Crystal record: Nb3V3Ga2 (R32)

This crystal was modelled from V3Ga (Pm-3n) by replacing 50% of the V by Nb in an ordered pattern.

The geometry is from PBE (GPAW, 500 eV cutoff) under symmetry constraints. Values from the machine-learned potential SevenNet-0 follow a separate relaxation.

Computing times, on virtual CPUs of a shared server
Method | k-points | One run
PBE (GPAW) | 8×8×8 | 2.6 min on 8 CPUs
SevenNet-0 | n/a | under 1 s on 1 CPU
One run is the wall time to compute the 8-atom cell from scratch, at fixed geometry with those k-points, plus any analysis of its bands, orbitals and charges, which differs between methods.

The density of states is a broadened average over interpolated bands, and can be 20% or more from the value at the Fermi level itself. In a related crystal, the spin moment per atom still moved on a denser k-mesh. The spins were started parallel, and another order may lie lower.

Trigonal, R32 (No. 155, hexagonal axes), with a = 7.066 Å, c = 8.672 Å
Nb 9d (0, 0.2505, 0)
V 9e (0, 0.7519, 1/2)
Ga 6c (0, 0, 0.254)

Property | Method and value
Formation energy (eV/atom) | PBE gives −0.149, SevenNet-0 gives −0.166
Spin moment per atom (μB) | PBE gives 0.12
Volume per atom (Å³) | PBE gives 15.62, SevenNet-0 gives 15.66
Bulk modulus (GPa) | SevenNet-0 gives 186
Density of states within 0.4 eV of E_F (states/eV per atom) | PBE gives 1.40

It has no band gap in PBE, and the states at the Fermi level are mainly V d and Nb d.

At 0 K, SevenNet-0 finds no imaginary vibration in a supercell of 64 atoms. Its PBE energy of mixing from V3Ga and Nb3Ga in the Pm-3n structure is +31 meV/atom.